Relaxed structures: InGeAsS

In InGeAsS, every As atom was replaced by Sb or Bi. Each began in the structure of InGeAsS, and the atoms and the lattice relaxed within its symmetry.

InGeAsS (P3m1), relaxed in rev-vdW-DF2 (Quantum ESPRESSO):
{"group": "P3m1", "cell": {"a": 3.872, "c": 7.801}, "sites": [["As", "1c", "2/3", "1/3", 0.4667], ["Ge", "1b", "1/3", "2/3", 0.3245], ["In", "1b", "1/3", "2/3", 0.9853], ["S", "1a", 0, 0, 0.8304]]}

InGeAsS (P3m1), relaxed in LDA (GPAW):
{"group": "P3m1", "cell": {"a": 3.813, "c": 7.454}, "sites": [["As", "1c", "2/3", "1/3", 0.4759], ["Ge", "1b", "1/3", "2/3", 0.3282], ["In", "1b", "1/3", "2/3", 0.9805], ["S", "1a", 0, 0, 0.8222]]}

InGeAsS (P3m1), relaxed in r2SCAN+rVV10 (VASP):
{"group": "P3m1", "cell": {"a": 3.825, "c": 7.984}, "sites": [["As", "1c", "2/3", "1/3", 0.4579], ["Ge", "1b", "1/3", "2/3", 0.3186], ["In", "1b", "1/3", "2/3", 0.99], ["S", "1a", 0, 0, 0.8404]]}

InGeAsS (P3m1), relaxed in HSE06+D3(BJ) (VASP):
{"group": "P3m1", "cell": {"a": 3.789, "c": 7.714}, "sites": [["As", "1c", "2/3", "1/3", 0.4662], ["Ge", "1b", "1/3", "2/3", 0.3231], ["In", "1b", "1/3", "2/3", 0.9857], ["S", "1a", 0, 0, 0.8319]]}

InGeSbS (P3m1), relaxed in rev-vdW-DF2 (Quantum ESPRESSO):
{"group": "P3m1", "cell": {"a": 4.07, "c": 7.872}, "sites": [["Ge", "1b", "1/3", "2/3", 0.3143], ["In", "1b", "1/3", "2/3", 0.979], ["S", "1a", 0, 0, 0.8406], ["Sb", "1c", "2/3", "1/3", 0.473]]}

InGeSbS (P3m1), relaxed in LDA (GPAW):
{"group": "P3m1", "cell": {"a": 3.997, "c": 7.535}, "sites": [["Ge", "1b", "1/3", "2/3", 0.3177], ["In", "1b", "1/3", "2/3", 0.9747], ["S", "1a", 0, 0, 0.8334], ["Sb", "1c", "2/3", "1/3", 0.4811]]}

InGeSbS (P3m1), relaxed in r2SCAN+rVV10 (VASP):
{"group": "P3m1", "cell": {"a": 4.013, "c": 8.086}, "sites": [["Ge", "1b", "1/3", "2/3", 0.3077], ["In", "1b", "1/3", "2/3", 0.9846], ["S", "1a", 0, 0, 0.8512], ["Sb", "1c", "2/3", "1/3", 0.4634]]}

InGeBiS (P3m1), relaxed in rev-vdW-DF2 (Quantum ESPRESSO) (doubtful: two programs disagree under rev-vdW-DF2):
{"group": "P3m1", "cell": {"a": 4.168, "c": 7.776}, "sites": [["Bi", "1c", "2/3", "1/3", 0.4799], ["Ge", "1b", "1/3", "2/3", 0.3129], ["In", "1b", "1/3", "2/3", 0.9748], ["S", "1a", 0, 0, 0.8393]]}

InGeBiS (P3m1), relaxed in LDA (GPAW):
{"group": "P3m1", "cell": {"a": 4.084, "c": 7.511}, "sites": [["Bi", "1c", "2/3", "1/3", 0.4854], ["Ge", "1b", "1/3", "2/3", 0.3146], ["In", "1b", "1/3", "2/3", 0.9719], ["S", "1a", 0, 0, 0.8351]]}

InGeBiS (P3m1), relaxed in HSE06+D3(BJ) (VASP):
{"group": "P3m1", "cell": {"a": 4.054, "c": 7.727}, "sites": [["Bi", "1c", "2/3", "1/3", 0.479], ["Ge", "1b", "1/3", "2/3", 0.3099], ["In", "1b", "1/3", "2/3", 0.9765], ["S", "1a", 0, 0, 0.8415]]}

InGeSbS (P3m1), held on the lattice of InGeAsS, relaxed in r2SCAN+D3(BJ) (VASP):
{"group": "P3m1", "cell": {"a": 3.822, "c": 7.968}, "sites": [["Ge", "1b", "1/3", "2/3", 0.3087], ["In", "1b", "1/3", "2/3", 0.986], ["S", "1a", 0, 0, 0.838], ["Sb", "1c", "2/3", "1/3", 0.4742]]}

InGeSbS (P3m1), held on the lattice of InGeAsS, relaxed in rev-vdW-DF2 (Quantum ESPRESSO):
{"group": "P3m1", "cell": {"a": 3.872, "c": 7.798}, "sites": [["Ge", "1b", "1/3", "2/3", 0.3141], ["In", "1b", "1/3", "2/3", 0.9818], ["S", "1a", 0, 0, 0.8284], ["Sb", "1c", "2/3", "1/3", 0.4826]]}

InGeSbS (P3m1), held on the lattice of InGeAsS, relaxed in LDA (GPAW):
{"group": "P3m1", "cell": {"a": 3.813, "c": 7.454}, "sites": [["Ge", "1b", "1/3", "2/3", 0.3178], ["In", "1b", "1/3", "2/3", 0.9774], ["S", "1a", 0, 0, 0.8206], ["Sb", "1c", "2/3", "1/3", 0.4911]]}

InGeSbS (P3m1), held on the lattice of InGeAsS, relaxed in HSE06+D3(BJ) (VASP):
{"group": "P3m1", "cell": {"a": 3.789, "c": 7.715}, "sites": [["Ge", "1b", "1/3", "2/3", 0.3125], ["In", "1b", "1/3", "2/3", 0.9819], ["S", "1a", 0, 0, 0.8297], ["Sb", "1c", "2/3", "1/3", 0.4827]]}
